Relaxed structures: ZrSiC2

In ZrSiC2, every Zr atom was replaced by Ti, Nb, Hf or Ta. Each began in the structure of ZrSiC2, and the atoms and the lattice relaxed within its symmetry.

ZrSiC2 (P3m1), relaxed in PBEsol (VASP):
{"group": "P3m1", "cell": {"a": 3.322, "c": 22.062}, "sites": [["C", "1a", 0, 0, 0.0167], ["C", "1a", 0, 0, 0.24], ["C", "1a", 0, 0, 0.4889], ["C", "1a", 0, 0, 0.7688], ["C", "1b", "1/3", "2/3", 0.3498], ["C", "1b", "1/3", "2/3", 0.8768], ["C", "1c", "2/3", "1/3", 0.1285], ["C", "1c", "2/3", "1/3", 0.6274], ["Si", "1a", 0, 0, 0.1532], ["Si", "1b", "1/3", "2/3", 0.2659], ["Si", "1b", "1/3", "2/3", 0.7928], ["Si", "1c", "2/3", "1/3", 0.0412], ["Zr", "1a", 0, 0, 0.3892], ["Zr", "1a", 0, 0, 0.6663], ["Zr", "1a", 0, 0, 0.9148], ["Zr", "1c", "2/3", "1/3", 0.5278]]}

TiSiC2 (P3m1), relaxed in PBEsol (VASP):
{"group": "P3m1", "cell": {"a": 3.197, "c": 20.908}, "sites": [["C", "1a", 0, 0, 0.0081], ["C", "1a", 0, 0, 0.2457], ["C", "1a", 0, 0, 0.4962], ["C", "1a", 0, 0, 0.7597], ["C", "1b", "1/3", "2/3", 0.3632], ["C", "1b", "1/3", "2/3", 0.8755], ["C", "1c", "2/3", "1/3", 0.1268], ["C", "1c", "2/3", "1/3", 0.627], ["Si", "1a", 0, 0, 0.1541], ["Si", "1b", "1/3", "2/3", 0.274], ["Si", "1b", "1/3", "2/3", 0.786], ["Si", "1c", "2/3", "1/3", 0.0346], ["Ti", "1a", 0, 0, 0.3983], ["Ti", "1a", 0, 0, 0.66], ["Ti", "1a", 0, 0, 0.9087], ["Ti", "1c", "2/3", "1/3", 0.5302]]}

NbSiC2 (P3m1), relaxed in PBEsol (VASP):
{"group": "P3m1", "cell": {"a": 3.206, "c": 21.77}, "sites": [["C", "1a", 0, 0, 0.0122], ["C", "1a", 0, 0, 0.2412], ["C", "1a", 0, 0, 0.4889], ["C", "1a", 0, 0, 0.7663], ["C", "1b", "1/3", "2/3", 0.3546], ["C", "1b", "1/3", "2/3", 0.8768], ["C", "1c", "2/3", "1/3", 0.1267], ["C", "1c", "2/3", "1/3", 0.6273], ["Nb", "1a", 0, 0, 0.3966], ["Nb", "1a", 0, 0, 0.6639], ["Nb", "1a", 0, 0, 0.9139], ["Nb", "1c", "2/3", "1/3", 0.5324], ["Si", "1a", 0, 0, 0.1535], ["Si", "1b", "1/3", "2/3", 0.2687], ["Si", "1b", "1/3", "2/3", 0.7864], ["Si", "1c", "2/3", "1/3", 0.0385]]}

HfSiC2 (P3m1), relaxed in PBEsol (VASP):
{"group": "P3m1", "cell": {"a": 3.313, "c": 21.822}, "sites": [["C", "1a", 0, 0, 0.0148], ["C", "1a", 0, 0, 0.241], ["C", "1a", 0, 0, 0.4902], ["C", "1a", 0, 0, 0.7669], ["C", "1b", "1/3", "2/3", 0.3522], ["C", "1b", "1/3", "2/3", 0.8766], ["C", "1c", "2/3", "1/3", 0.1281], ["C", "1c", "2/3", "1/3", 0.6274], ["Hf", "1a", 0, 0, 0.3907], ["Hf", "1a", 0, 0, 0.6652], ["Hf", "1a", 0, 0, 0.9134], ["Hf", "1c", "2/3", "1/3", 0.5283], ["Si", "1a", 0, 0, 0.1535], ["Si", "1b", "1/3", "2/3", 0.2675], ["Si", "1b", "1/3", "2/3", 0.7919], ["Si", "1c", "2/3", "1/3", 0.0401]]}

TaSiC2 (P3m1), relaxed in PBEsol (VASP):
{"group": "P3m1", "cell": {"a": 3.21, "c": 21.766}, "sites": [["C", "1a", 0, 0, 0.0122], ["C", "1a", 0, 0, 0.2412], ["C", "1a", 0, 0, 0.4893], ["C", "1a", 0, 0, 0.7657], ["C", "1b", "1/3", "2/3", 0.3548], ["C", "1b", "1/3", "2/3", 0.8766], ["C", "1c", "2/3", "1/3", 0.1268], ["C", "1c", "2/3", "1/3", 0.6274], ["Si", "1a", 0, 0, 0.1535], ["Si", "1b", "1/3", "2/3", 0.2687], ["Si", "1b", "1/3", "2/3", 0.7864], ["Si", "1c", "2/3", "1/3", 0.0385], ["Ta", "1a", 0, 0, 0.3965], ["Ta", "1a", 0, 0, 0.6642], ["Ta", "1a", 0, 0, 0.9141], ["Ta", "1c", "2/3", "1/3", 0.5321]]}

TiSiC2 (P3m1), held on the lattice of ZrSiC2, relaxed in PBEsol (VASP):
{"group": "P3m1", "cell": {"a": 3.322, "c": 22.061}, "sites": [["C", "1a", 0, 0, 0.0081], ["C", "1a", 0, 0, 0.2457], ["C", "1a", 0, 0, 0.4959], ["C", "1a", 0, 0, 0.7591], ["C", "1b", "1/3", "2/3", 0.363], ["C", "1b", "1/3", "2/3", 0.8753], ["C", "1c", "2/3", "1/3", 0.1272], ["C", "1c", "2/3", "1/3", 0.6264], ["Si", "1a", 0, 0, 0.155], ["Si", "1b", "1/3", "2/3", 0.2746], ["Si", "1b", "1/3", "2/3", 0.7866], ["Si", "1c", "2/3", "1/3", 0.0357], ["Ti", "1a", 0, 0, 0.3979], ["Ti", "1a", 0, 0, 0.6591], ["Ti", "1a", 0, 0, 0.9087], ["Ti", "1c", "2/3", "1/3", 0.5298]]}
